Relaxed structures: Nb3Mo3Al2

A uniaxial stress strained Nb3Mo3Al2 along [100]. Positive strain is tensile. The atoms and the rest of the lattice relaxed, so that the only stress is the imposed one.

Nb3Mo3Al2 (Pmm2), relaxed in r2SCAN (VASP):
{"group": "Pmm2", "cell": {"a": 5.059, "b": 5.069, "c": 5.055}, "sites": [["Al", "1a", 0, 0, 0.9961], ["Al", "1d", 0.5, 0.5, 0.5018], ["Mo", "1c", 0.5, 0, 0.7492], ["Mo", "2g", 0, 0.2513, 0.5007], ["Nb", "1c", 0.5, 0, 0.2526], ["Nb", "2f", 0.2472, 0.5, 0.9994]]}

Nb3Mo3Al2 (Pmm2), -0.8% uniaxial strain along [100], relaxed in r2SCAN (VASP):
{"group": "Pmm2", "cell": {"a": 5.018, "b": 5.079, "c": 5.065}, "sites": [["Al", "1a", 0, 0, 0.9958], ["Al", "1d", 0.5, 0.5, 0.5018], ["Mo", "1c", 0.5, 0, 0.7484], ["Mo", "2g", 0, 0.2504, 0.5007], ["Nb", "1c", 0.5, 0, 0.2537], ["Nb", "2f", 0.2472, 0.5, 0.9994]]}

Nb3Mo3Al2 (Pmm2), -0.8% uniaxial strain along [100], relaxed in PBEsol (VASP):
{"group": "Pmm2", "cell": {"a": 4.988, "b": 5.041, "c": 5.035}, "sites": [["Al", "1a", 0, 0, 0.996], ["Al", "1d", 0.5, 0.5, 0.5019], ["Mo", "1c", 0.5, 0, 0.7484], ["Mo", "2g", 0, 0.25, 0.5009], ["Nb", "1c", 0.5, 0, 0.2533], ["Nb", "2f", 0.2477, 0.5, 0.9992]]}

Nb3Mo3Al2 (Pmm2), +0.8% uniaxial strain along [100], relaxed in r2SCAN (VASP):
{"group": "Pmm2", "cell": {"a": 5.059, "b": 5.099, "c": 5.045}, "sites": [["Al", "1a", 0, 0, 0.0036], ["Al", "1d", 0.5, 0.5, 0.4981], ["Mo", "1b", 0, 0.5, 0.2499], ["Mo", "2e", 0.2522, 0, 0.4993], ["Nb", "1b", 0, 0.5, 0.7484], ["Nb", "2h", 0.5, 0.2471, 0.0006]]}

Nb3Mo3Al2 (Pmm2), +0.8% uniaxial strain along [100], relaxed in PBEsol (VASP):
{"group": "Pmm2", "cell": {"a": 5.02, "b": 5.068, "c": 5.017}, "sites": [["Al", "1a", 0, 0, 0.0034], ["Al", "1d", 0.5, 0.5, 0.4979], ["Mo", "1b", 0, 0.5, 0.2504], ["Mo", "2e", 0.2512, 0, 0.4992], ["Nb", "1b", 0, 0.5, 0.7483], ["Nb", "2h", 0.5, 0.2476, 0.0007]]}

Nb3Mo3Al2 (Pmm2), +1.6% uniaxial strain along [100], relaxed in r2SCAN (VASP):
{"group": "Pmm2", "cell": {"a": 5.05, "b": 5.14, "c": 5.035}, "sites": [["Al", "1a", 0, 0, 0.0034], ["Al", "1d", 0.5, 0.5, 0.4981], ["Mo", "1b", 0, 0.5, 0.2489], ["Mo", "2e", 0.2532, 0, 0.4993], ["Nb", "1b", 0, 0.5, 0.7496], ["Nb", "2h", 0.5, 0.2471, 0.0007]]}

Nb3Mo3Al2 (Pmm2), +1.6% uniaxial strain along [100], relaxed in PBEsol (VASP):
{"group": "Pmm2", "cell": {"a": 5.012, "b": 5.109, "c": 5.006}, "sites": [["Al", "1a", 0, 0, 0.0032], ["Al", "1d", 0.5, 0.5, 0.4979], ["Mo", "1b", 0, 0.5, 0.2498], ["Mo", "2e", 0.2519, 0, 0.4992], ["Nb", "1b", 0, 0.5, 0.7493], ["Nb", "2h", 0.5, 0.2475, 0.0007]]}

Nb3Mo3Al2 (Pmm2), +1.6% uniaxial strain along [100], other dimensions held, relaxed in r2SCAN (VASP):
{"group": "Pmm2", "cell": {"a": 5.069, "b": 5.14, "c": 5.055}, "sites": [["Al", "1a", 0, 0, 0.0035], ["Al", "1d", 0.5, 0.5, 0.4982], ["Mo", "1b", 0, 0.5, 0.2491], ["Mo", "2e", 0.2532, 0, 0.4992], ["Nb", "1b", 0, 0.5, 0.7493], ["Nb", "2h", 0.5, 0.2471, 0.0007]]}

Nb3Mo3Al2 (Pmm2), +1.6% uniaxial strain along [100], other dimensions held, relaxed in PBEsol (VASP):
{"group": "Pmm2", "cell": {"a": 5.03, "b": 5.109, "c": 5.025}, "sites": [["Al", "1a", 0, 0, 0.0033], ["Al", "1d", 0.5, 0.5, 0.498], ["Mo", "1b", 0, 0.5, 0.2498], ["Mo", "2e", 0.2518, 0, 0.4991], ["Nb", "1b", 0, 0.5, 0.749], ["Nb", "2h", 0.5, 0.2476, 0.0008]]}
